Relaxed structures: InSbSe3

The amount of P in a sheet of InSbSe3 was varied, by putting it in place of one Se atom (next to 3 Sb) in cells of 35, 20 and 10 atoms. In each cell the atoms and the in-plane lattice relaxed.

P substituting for Se (next to 3 Sb) in a sheet of InSbSe3, 4.76% P, spin-polarized, relaxed in PBE (Quantum ESPRESSO):
35
Lattice="10.0602 -3.4849 0 -2.012 10.4548 0 0 0 19.5571" pbc="T T F"
Se 8.079 -2.333 6.446
Se 6.017 1.164 6.447
Se 0.008 4.629 6.447
Se 4.001 4.625 6.446
Se 8.059 4.662 6.447
Se 2.005 8.163 6.446
P 2.012 1.162 6.502
Sb 0.096 2.261 7.944
Sb 3.922 2.272 7.944
Sb 0.006 9.407 7.944
Sb 6.052 -1.15 8.023
Sb 8.048 2.323 8.037
Sb 1.994 5.816 8.023
Sb 6.038 5.789 8.023
Se 10.039 -3.477 9.918
Se 4.028 -0.023 9.918
Se 7.992 0.034 9.936
Se 2.03 3.499 9.918
Se 6.094 3.517 9.936
Se -0.001 6.904 9.936
Se 4.024 6.97 9.893
In 8.057 -2.323 11.76
In 6.081 1.14 11.763
In 2.012 1.162 11.761
In 4.02 4.639 11.76
In 8.007 4.618 11.763
In -0.004 4.696 11.763
In 2.007 8.139 11.76
Se 6.037 -1.18 13.108
Se 0.005 2.349 13.079
Se 4.044 2.306 13.079
Se 2.028 5.818 13.108
Se 6.02 5.817 13.108
Se -0.025 9.285 13.079
Se 8.048 2.323 13.154

P substituting for Se (next to 3 Sb) in a sheet of InSbSe3, 8.33% P, spin-polarized, relaxed in PBE (Quantum ESPRESSO):
20
Lattice="8.0299 0 0 -4.0149 6.9541 0 0 0 19.5571" pbc="T T F"
Se 6.022 1.136 6.426
Se 0.02 4.647 6.426
Se 3.995 4.647 6.426
P 2.007 1.159 6.541
Sb 0.083 2.27 7.969
Sb 3.932 2.27 7.969
Sb 2.007 5.795 7.965
Sb -2.007 5.891 7.969
Se 0.026 0.015 9.879
Se 3.989 0.015 9.879
Se 2.007 3.447 9.879
Se -2.007 3.477 10.028
In 2.007 1.159 11.764
In 6.022 1.225 11.779
In -0.057 4.603 11.779
In 4.072 4.603 11.779
Se 2.007 5.795 13.006
Se 0.026 2.303 13.155
Se 3.989 2.303 13.155
Se -2.007 5.826 13.155

P substituting for Se (next to 3 Sb) in a sheet of InSbSe3, 16.7% P, relaxed in PBE (Quantum ESPRESSO):
10
Lattice="-5.9493 3.4348 0 -1.9831 -3.4348 0 0 0 19.5571" pbc="T T F"
Se -1.983 1.145 6.402
P -5.991 1.169 6.483
Sb -4.053 2.34 7.861
Sb -1.919 -1.182 7.98
Se -0.005 0.003 9.866
Se -4.016 0.029 9.972
In -2.003 1.156 11.733
In -5.875 1.102 11.845
Se -1.956 -1.161 13.086
Se -3.93 2.269 13.237
